Relaxed structures: In2Ga3AlN6

In In2Ga3AlN6, a fraction x of the Ga atoms was replaced by Sc. Every composition used one cell of 12 atoms with 3 of these sites, and the atoms and the lattice relaxed.

In2Ga3AlN6 (Cm), relaxed in PBEsol (VASP):
{"group": "Cm", "cell": {"a": 12.157, "b": 3.271, "c": 7.781, "beta": 105.01}, "sites": [["Al", "2a", 0.3849, 0, 0.2754], ["Ga", "2a", 0.2281, 0.5, 0.9428], ["Ga", "2a", 0.2837, 0.5, 0.558], ["Ga", "2a", 0.4395, 0, 0.8922], ["In", "2a", 0.0548, 0, 0.6153], ["In", "2a", 0.1115, 0, 0.2182], ["N", "2a", 0.0952, 0.5, 0.0409], ["N", "2a", 0.1675, 0.5, 0.6866], ["N", "2a", 0.2748, 0, 0.4124], ["N", "2a", 0.3197, 0, 0.024], ["N", "2a", 0.422, 0.5, 0.7495], ["N", "2a", 0.4684, 0.5, 0.3346]]}

In2Sc2GaAlN6 (Cm), relaxed in PBEsol (VASP):
{"group": "Cm", "cell": {"a": 12.204, "b": 3.395, "c": 7.95, "beta": 102.77}, "sites": [["Al", "2a", 0.386, 0, 0.2743], ["Ga", "2a", 0.446, 0, 0.9004], ["In", "2a", 0.0523, 0, 0.6143], ["In", "2a", 0.1075, 0, 0.2151], ["N", "2a", 0.0943, 0.5, 0.0488], ["N", "2a", 0.1582, 0.5, 0.6773], ["N", "2a", 0.2681, 0, 0.3934], ["N", "2a", 0.3292, 0, 0.0342], ["N", "2a", 0.4216, 0.5, 0.7639], ["N", "2a", 0.4647, 0.5, 0.3427], ["Sc", "2a", 0.2362, 0.5, 0.9401], ["Sc", "2a", 0.2859, 0.5, 0.5455]]}
